Relaxed structures: TaFe2Sn

In TaFe2Sn, one Sn atom in 8 was replaced by Ga or Sb. All runs used one cell of 32 atoms, in which the atoms and the lattice relaxed.

TaFe2Sn (Fm-3m), spin-polarized, not the ground state, relaxed in r2SCAN:
{"group": "Fm-3m", "cell": {"a": 6.195}, "sites": [["Fe", "8c", 0.25, 0.25, 0.25], ["Sn", "4b", 0, 0, 0.5], ["Ta", "4a", 0, 0, 0]]}

TaFe2Sn (Fm-3m), spin-polarized, not the ground state, relaxed in PBEsol:
{"group": "Fm-3m", "cell": {"a": 6.063}, "sites": [["Fe", "8c", 0.25, 0.25, 0.25], ["Sn", "4b", 0, 0, 0.5], ["Ta", "4a", 0, 0, 0]]}

TaFe2Sn (Fm-3m), spin-polarized, not the ground state, relaxed in r2SCAN+rVV10:
{"group": "Fm-3m", "cell": {"a": 6.171}, "sites": [["Fe", "8c", 0.25, 0.25, 0.25], ["Sn", "4b", 0, 0, 0.5], ["Ta", "4a", 0, 0, 0]]}

Ga substituting for Sn in TaFe2Sn (Fm-3m), 1 in 8, spin-polarized, not the ground state, relaxed in r2SCAN:
{"group": "Fm-3m", "cell": {"a": 12.352}, "sites": [["Fe", "32f", 0.1216, 0.1216, 0.3784], ["Fe", "32f", 0.1257, 0.1257, 0.1257], ["Ga", "4b", 0, 0, 0.5], ["Sn", "4a", 0, 0, 0], ["Sn", "24d", 0, 0.25, 0.25], ["Ta", "8c", 0.25, 0.25, 0.25], ["Ta", "24e", 0, 0, 0.251]]}

Ga substituting for Sn in TaFe2Sn (Fm-3m), 1 in 8, spin-polarized, not the ground state, relaxed in PBEsol:
{"group": "Fm-3m", "cell": {"a": 12.077}, "sites": [["Fe", "32f", 0.1222, 0.1222, 0.3778], ["Fe", "32f", 0.1261, 0.1261, 0.1261], ["Ga", "4b", 0, 0, 0.5], ["Sn", "4a", 0, 0, 0], ["Sn", "24d", 0, 0.25, 0.25], ["Ta", "8c", 0.25, 0.25, 0.25], ["Ta", "24e", 0, 0, 0.2527]]}

Ga substituting for Sn in TaFe2Sn (Fm-3m), 1 in 8, spin-polarized, not the ground state, relaxed in r2SCAN+rVV10:
{"group": "Fm-3m", "cell": {"a": 12.303}, "sites": [["Fe", "32f", 0.1217, 0.1217, 0.3783], ["Fe", "32f", 0.1257, 0.1257, 0.1257], ["Ga", "4b", 0, 0, 0.5], ["Sn", "4a", 0, 0, 0], ["Sn", "24d", 0, 0.25, 0.25], ["Ta", "8c", 0.25, 0.25, 0.25], ["Ta", "24e", 0, 0, 0.251]]}

Sb substituting for Sn in TaFe2Sn (Fm-3m), 1 in 8, spin-polarized, not the ground state, relaxed in r2SCAN:
{"group": "Fm-3m", "cell": {"a": 12.373}, "sites": [["Fe", "32f", 0.1241, 0.1241, 0.3759], ["Fe", "32f", 0.1249, 0.1249, 0.1249], ["Sb", "4b", 0, 0, 0.5], ["Sn", "4a", 0, 0, 0], ["Sn", "24d", 0, 0.25, 0.25], ["Ta", "8c", 0.25, 0.25, 0.25], ["Ta", "24e", 0, 0, 0.2494]]}

Sb substituting for Sn in TaFe2Sn (Fm-3m), 1 in 8, spin-polarized, not the ground state, relaxed in PBEsol:
{"group": "Fm-3m", "cell": {"a": 12.131}, "sites": [["Fe", "32f", 0.1245, 0.1245, 0.3755], ["Fe", "32f", 0.1247, 0.1247, 0.1247], ["Sb", "4b", 0, 0, 0.5], ["Sn", "4a", 0, 0, 0], ["Sn", "24d", 0, 0.25, 0.25], ["Ta", "8c", 0.25, 0.25, 0.25], ["Ta", "24e", 0, 0, 0.2495]]}

Sb substituting for Sn in TaFe2Sn (Fm-3m), 1 in 8, spin-polarized, not the ground state, relaxed in r2SCAN+rVV10:
{"group": "Fm-3m", "cell": {"a": 12.325}, "sites": [["Fe", "32f", 0.1241, 0.1241, 0.3759], ["Fe", "32f", 0.1249, 0.1249, 0.1249], ["Sb", "4b", 0, 0, 0.5], ["Sn", "4a", 0, 0, 0], ["Sn", "24d", 0, 0.25, 0.25], ["Ta", "8c", 0.25, 0.25, 0.25], ["Ta", "24e", 0, 0, 0.2494]]}
